Computed properties of Sc3Cu2Al (P4/mmm)

This crystal was built from Ti3Cu2Al (P4/mmm) by replacing Ti by Sc.

How was it computed?
We optimised the atoms and lattice with plane-wave r2SCAN in our DFT code, keeping the symmetry. For comparison we relaxed it with PBEsol (our DFT code).

Computing times, on virtual CPUs of a shared AMD EPYC server
Method | k-points | One run
r2SCAN (our DFT code) | 13×13×3 | 34 s on 1 CPU
PBEsol (our DFT code) | 13×13×3 | 24 s on 1 CPU
rSCAN (GPAW) | 13×13×3 | not given
r2SCAN-L (VASP) | 13×13×3 | not given
HSE06 (our DFT code) | 11×11×3 | 54 s on 4 CPUs
One run is the wall time to compute the 6-atom cell from scratch, at fixed geometry with those k-points, plus any analysis of its bands, orbitals and charges, which differs between methods.

The cell's proportions changed by 29% as it relaxed. The plasma energy is the unscreened one, from the bands' slopes on the Fermi surface, which was sampled on a fine grid of its own, and not on the k-mesh. It is not the plasmon's energy, which is shifted by transitions between bands. Among metals that have been measured, Drude fits to optical data mostly come within 10% of such values for simple and noble metals. They are up to about 40% lower for transition metals and their compounds, and lower still for strongly correlated ones. The mean over directions is a root mean square. The product ρλ of resistivity and mean free path follows from the Fermi surface alone, which was sampled on a fine grid of its own, and not on the k-mesh. It assumes one mean free path λ for all electrons, and gives neither ρ nor λ by itself. The smaller it is, the less resistivity a thin film's or wire's surfaces add. As a guide to real films it is rough: among metals that have been measured, fits to resistivity against thickness match it for some, and are larger for most, at times tenfold. The mean over directions is a harmonic one, and can be far from the value in any one direction: here the values in the basal plane and along c differ by a factor of up to 1.6.

Where are the atoms?
data_Sc3Cu2Al
_symmetry_space_group_name_H-M 'P4/mmm'
_symmetry_Int_Tables_number 123
_cell_length_a 3.262
_cell_length_b 3.262
_cell_length_c 10.022
_cell_angle_alpha 90
_cell_angle_beta 90
_cell_angle_gamma 90
loop_
_atom_site_label
_atom_site_fract_x
_atom_site_fract_y
_atom_site_fract_z
Al1 0.5 0.5 0.5
Sc1 0 0 0
Sc2 0 0 0.3191
Cu1 0.5 0.5 0.1662

What is known of its stability?
At 0 K, PBEsol finds an imaginary vibration in a supercell of 192 atoms, which may only come from too few k-points, though PBEsol in the program VASP finds no imaginary vibration at the zone centre.

What does the calculation predict?
Method | Formation energy (eV/atom) | Volume per atom (Å³) | Drude plasma energy (mean over directions), in eV | Resistivity times mean free path, ρλ (mean over directions), in 10⁻¹⁶ Ω m²
r2SCAN | −0.366 | 17.78 | 4.17 | 12.9
PBEsol | −0.342 | 17.34 | 3.82 | 13.6

It has no band gap in r2SCAN, and the states at the Fermi level are mainly Sc d. It has none in HSE06 either.